Relaxed structures: Hf4TiSe5Te5

A uniaxial stress strained Hf4TiSe5Te5 along [1-100]. Positive strain is tensile. Indices refer to the conventional cell of the ordered crystal (P3m1). The atoms and the rest of the lattice relaxed, so that the only stress is the imposed one.

Hf4TiSe5Te5 (P3m1), -1.5% uniaxial strain along [1-100], relaxed in r2SCAN+rVV10 (VASP):
{"group": "Cm", "cell": {"a": 6.512, "b": 3.828, "c": 32.669, "beta": 90.36}, "sites": [["Hf", "2a", 0, 0, 0.2036], ["Hf", "2a", 0.0005, 0, 0.4071], ["Hf", "2a", 0.4999, 0.5, 0.0023], ["Hf", "2a", 0.4999, 0.5, 0.8025], ["Se", "2a", 0.1662, 0.5, 0.8484], ["Se", "2a", 0.1667, 0.5, 0.4527], ["Se", "2a", 0.1668, 0.5, 0.2507], ["Se", "2a", 0.3332, 0, 0.1565], ["Se", "2a", 0.3336, 0, 0.5467], ["Te", "2a", 0.1665, 0.5, 0.0582], ["Te", "2a", 0.1672, 0.5, 0.6418], ["Te", "2a", 0.333, 0, 0.7457], ["Te", "2a", 0.3331, 0, 0.9463], ["Te", "2a", 0.3334, 0, 0.3501], ["Ti", "2a", 0.0001, 0, 0.5876]]}

Hf4TiSe5Te5 (P3m1), -1.5% uniaxial strain along [1-100], relaxed in rev-vdW-DF2 (VASP):
{"group": "Cm", "cell": {"a": 6.457, "b": 3.796, "c": 32.409, "beta": 90.35}, "sites": [["Hf", "2a", 0, 0, 0.0022], ["Hf", "2a", 0, 0, 0.2036], ["Hf", "2a", 0.0002, 0, 0.407], ["Hf", "2a", 0.0002, 0, 0.8023], ["Se", "2a", 0.1662, 0.5, 0.4541], ["Se", "2a", 0.1663, 0.5, 0.8496], ["Se", "2a", 0.1666, 0.5, 0.2521], ["Se", "2a", 0.3333, 0, 0.1549], ["Se", "2a", 0.3337, 0, 0.546], ["Te", "2a", 0.1666, 0.5, 0.0596], ["Te", "2a", 0.1673, 0.5, 0.6433], ["Te", "2a", 0.3332, 0, 0.3485], ["Te", "2a", 0.3332, 0, 0.744], ["Te", "2a", 0.3334, 0, 0.9448], ["Ti", "2a", 0.4998, 0.5, 0.5879]]}

Hf4TiSe5Te5 (P3m1), -0.75% uniaxial strain along [1-100], relaxed in r2SCAN+rVV10 (VASP):
{"group": "Cm", "cell": {"a": 6.561, "b": 3.822, "c": 32.615, "beta": 90.18}, "sites": [["Hf", "2a", 0.0001, 0, 0.2036], ["Hf", "2a", 0.0001, 0, 0.4071], ["Hf", "2a", 0.4999, 0.5, 0.8024], ["Hf", "2a", 0.4999, 0.5, 0.0022], ["Se", "2a", 0.1664, 0.5, 0.8482], ["Se", "2a", 0.1666, 0.5, 0.4526], ["Se", "2a", 0.1668, 0.5, 0.2506], ["Se", "2a", 0.3333, 0, 0.1566], ["Se", "2a", 0.3335, 0, 0.5468], ["Te", "2a", 0.1666, 0.5, 0.058], ["Te", "2a", 0.167, 0.5, 0.6418], ["Te", "2a", 0.3332, 0, 0.7457], ["Te", "2a", 0.3333, 0, 0.9464], ["Te", "2a", 0.3333, 0, 0.3502], ["Ti", "2a", 0.0001, 0, 0.5876]]}

Hf4TiSe5Te5 (P3m1), -0.75% uniaxial strain along [1-100], relaxed in rev-vdW-DF2 (VASP):
{"group": "Cm", "cell": {"a": 6.506, "b": 3.79, "c": 32.357, "beta": 90.17}, "sites": [["Hf", "2a", 0, 0, 0.0022], ["Hf", "2a", 0, 0, 0.2036], ["Hf", "2a", 0.0001, 0, 0.4071], ["Hf", "2a", 0.0001, 0, 0.8022], ["Se", "2a", 0.1664, 0.5, 0.454], ["Se", "2a", 0.1665, 0.5, 0.8494], ["Se", "2a", 0.1666, 0.5, 0.252], ["Se", "2a", 0.3334, 0, 0.1551], ["Se", "2a", 0.3335, 0, 0.5461], ["Te", "2a", 0.1666, 0.5, 0.0595], ["Te", "2a", 0.1668, 0.5, 0.6433], ["Te", "2a", 0.3333, 0, 0.744], ["Te", "2a", 0.3333, 0, 0.3487], ["Te", "2a", 0.3334, 0, 0.9448], ["Ti", "2a", 0.5, 0.5, 0.5879]]}

Hf4TiSe5Te5 (P3m1), +0.75% uniaxial strain along [1-100], relaxed in r2SCAN+rVV10 (VASP):
{"group": "Cm", "cell": {"a": 6.66, "b": 3.812, "c": 32.506, "beta": 90.17}, "sites": [["Hf", "2a", 0.0001, 0, 0.4072], ["Hf", "2a", 0.0001, 0, 0.2036], ["Hf", "2a", 0.4997, 0.5, 0.8023], ["Hf", "2a", 0.4999, 0.5, 0.0021], ["Se", "2a", 0.1667, 0.5, 0.1567], ["Se", "2a", 0.1668, 0.5, 0.5472], ["Se", "2a", 0.3329, 0, 0.8479], ["Se", "2a", 0.3333, 0, 0.4526], ["Se", "2a", 0.3335, 0, 0.2505], ["Te", "2a", 0.1664, 0.5, 0.7457], ["Te", "2a", 0.1666, 0.5, 0.9464], ["Te", "2a", 0.1667, 0.5, 0.3504], ["Te", "2a", 0.3332, 0, 0.0577], ["Te", "2a", 0.3335, 0, 0.6418], ["Ti", "2a", 0.0005, 0, 0.5878]]}

Hf4TiSe5Te5 (P3m1), +0.75% uniaxial strain along [1-100], relaxed in rev-vdW-DF2 (VASP):
{"group": "Cm", "cell": {"a": 6.604, "b": 3.779, "c": 32.255, "beta": 90.16}, "sites": [["Hf", "2a", 0, 0, 0.0022], ["Hf", "2a", 0.0001, 0, 0.4071], ["Hf", "2a", 0.0001, 0, 0.8021], ["Hf", "2a", 0.5, 0.5, 0.2037], ["Se", "2a", 0.1667, 0.5, 0.1553], ["Se", "2a", 0.1669, 0.5, 0.5464], ["Se", "2a", 0.3331, 0, 0.4538], ["Se", "2a", 0.3331, 0, 0.8492], ["Se", "2a", 0.3333, 0, 0.2519], ["Te", "2a", 0.1667, 0.5, 0.744], ["Te", "2a", 0.1667, 0.5, 0.3489], ["Te", "2a", 0.1668, 0.5, 0.9449], ["Te", "2a", 0.3332, 0, 0.0593], ["Te", "2a", 0.3336, 0, 0.6432], ["Ti", "2a", 0.4998, 0.5, 0.5879]]}

Hf4TiSe5Te5 (P3m1), +1.5% uniaxial strain along [1-100], relaxed in r2SCAN+rVV10 (VASP):
{"group": "Cm", "cell": {"a": 6.71, "b": 3.806, "c": 32.429, "beta": 90.31}, "sites": [["Hf", "2a", 0.0003, 0, 0.4073], ["Hf", "2a", 0.4995, 0.5, 0.0021], ["Hf", "2a", 0.4998, 0.5, 0.8023], ["Hf", "2a", 0.4999, 0.5, 0.2037], ["Se", "2a", 0.1665, 0.5, 0.1569], ["Se", "2a", 0.1673, 0.5, 0.5472], ["Se", "2a", 0.3327, 0, 0.8478], ["Se", "2a", 0.3332, 0, 0.4525], ["Se", "2a", 0.3333, 0, 0.2505], ["Te", "2a", 0.1664, 0.5, 0.9465], ["Te", "2a", 0.1665, 0.5, 0.7456], ["Te", "2a", 0.167, 0.5, 0.3505], ["Te", "2a", 0.3326, 0, 0.0578], ["Te", "2a", 0.3336, 0, 0.6417], ["Ti", "2a", 0.0013, 0, 0.5876]]}

Hf4TiSe5Te5 (P3m1), +1.5% uniaxial strain along [1-100], relaxed in rev-vdW-DF2 (VASP):
{"group": "Cm", "cell": {"a": 6.653, "b": 3.774, "c": 32.198, "beta": 90.31}, "sites": [["Hf", "2a", 0.0003, 0, 0.802], ["Hf", "2a", 0.0007, 0, 0.4072], ["Hf", "2a", 0.4995, 0.5, 0.0021], ["Hf", "2a", 0.4995, 0.5, 0.2037], ["Se", "2a", 0.1662, 0.5, 0.1554], ["Se", "2a", 0.1676, 0.5, 0.5466], ["Se", "2a", 0.3327, 0, 0.2519], ["Se", "2a", 0.3329, 0, 0.849], ["Se", "2a", 0.3333, 0, 0.4538], ["Te", "2a", 0.1664, 0.5, 0.9449], ["Te", "2a", 0.1667, 0.5, 0.7439], ["Te", "2a", 0.1671, 0.5, 0.349], ["Te", "2a", 0.3326, 0, 0.0592], ["Te", "2a", 0.3342, 0, 0.6433], ["Ti", "2a", 0.0003, 0, 0.588]]}

Hf4TiSe5Te5 (P3m1), +1.5% uniaxial strain along [1-100], other dimensions held, relaxed in r2SCAN+rVV10 (VASP):
{"group": "Cm", "cell": {"a": 6.71, "b": 3.817, "c": 32.554, "beta": 90.0}, "sites": [["Hf", "2a", 0.4995, 0.5, 0.4071], ["Hf", "2a", 0.4998, 0.5, 0.8024], ["Hf", "2a", 0.4999, 0.5, 0.2037], ["Hf", "2a", 0.4999, 0.5, 0.0022], ["Se", "2a", 0.1674, 0.5, 0.1571], ["Se", "2a", 0.1685, 0.5, 0.5474], ["Se", "2a", 0.3315, 0, 0.4522], ["Se", "2a", 0.3318, 0, 0.8476], ["Se", "2a", 0.3323, 0, 0.2503], ["Te", "2a", 0.1673, 0.5, 0.3507], ["Te", "2a", 0.1676, 0.5, 0.746], ["Te", "2a", 0.1678, 0.5, 0.9468], ["Te", "2a", 0.3319, 0, 0.0575], ["Te", "2a", 0.3331, 0, 0.6414], ["Ti", "2a", 0.0017, 0, 0.5876]]}

Hf4TiSe5Te5 (P3m1), +1.5% uniaxial strain along [1-100], other dimensions held, relaxed in rev-vdW-DF2 (VASP):
{"group": "Cm", "cell": {"a": 6.653, "b": 3.785, "c": 32.302, "beta": 90.0}, "sites": [["Hf", "2a", 0.0001, 0, 0.8021], ["Hf", "2a", 0.0003, 0, 0.4071], ["Hf", "2a", 0.4994, 0.5, 0.0022], ["Hf", "2a", 0.4996, 0.5, 0.2037], ["Se", "2a", 0.1672, 0.5, 0.1556], ["Se", "2a", 0.1688, 0.5, 0.5467], ["Se", "2a", 0.3318, 0, 0.2516], ["Se", "2a", 0.3319, 0, 0.8488], ["Se", "2a", 0.332, 0, 0.4536], ["Te", "2a", 0.1674, 0.5, 0.9452], ["Te", "2a", 0.1677, 0.5, 0.7442], ["Te", "2a", 0.1679, 0.5, 0.3492], ["Te", "2a", 0.3314, 0, 0.0591], ["Te", "2a", 0.3337, 0, 0.643], ["Ti", "2a", 0.0008, 0, 0.5879]]}
